GdYSb2 (R-3m)

The starting structure is that of YN (Fm-3m), with half of the Y replaced by Gd and N replaced by Sb in one ordered arrangement.

Method
The geometry is from PBE (420 eV cutoff) under symmetry constraints. Values from the machine-learned potential PET-OMat-S follow a separate relaxation.

Computing times, on virtual CPUs of a shared Intel Xeon (Granite Rapids) server
Method | k-points | One run
PBE | 9×9×9 | 28 s on 8 CPUs
r2SCAN+D3(BJ) | 9×9×9 | 2.1 min on 2 CPUs
PET-OMat-S | n/a | under 1 s on 1 CPU
One run is the wall time to compute the 4-atom cell from scratch, at fixed geometry with those k-points, plus any analysis of its bands, orbitals and charges, which differs between methods.

The density of states is a broadened average over interpolated bands, and can be 20% or more from the value at the Fermi level itself. The orbitals' densities at the program's own Fermi level add up to more than the PBE density of states. Two such values in three are over 10% too low, and some by half. PBE: Without U the 4f levels lie too near the Fermi level. The Fermi velocity is from interpolated bands, which at times puts it 10 to 20% too low. Bulk GdYSb2 was computed with parallel spins. At its relaxed geometry under PBE, the lower of two antiparallel starts ends within 15 meV per magnetic atom, so the true order is left open.

Structure
The crystal is trigonal (R-3m). Its primitive cell in extended XYZ format, in Å:
4
Lattice="-4.4117 0 0 -2.2059 3.8206 0 2.2059 -1.2736 -7.2039" pbc="T T T"
Y -2.206 1.274 -3.602
Sb 0 0 -5.387
Sb -4.412 2.547 -1.817
Gd 0 0 0

Properties
Property | PBE | PET-OMat-S
Formation energy (eV/atom) | −1.178 | −1.167
Spin moment per atom (μB) | 1.74 | n/a
Volume per atom (Å³) | 30.36 | 30.39
Bulk modulus (GPa) | n/a | 55
Density of states at E_F (states/eV per atom) | 0.16 | n/a
Highest phonon at Γ (cm⁻¹) | 163 | 160
Mean Fermi velocity (10⁵ m/s) | 5.3 | n/a

It has no band gap in PBE.

Stability
At 0 K, PBE finds no imaginary vibration at the zone centre.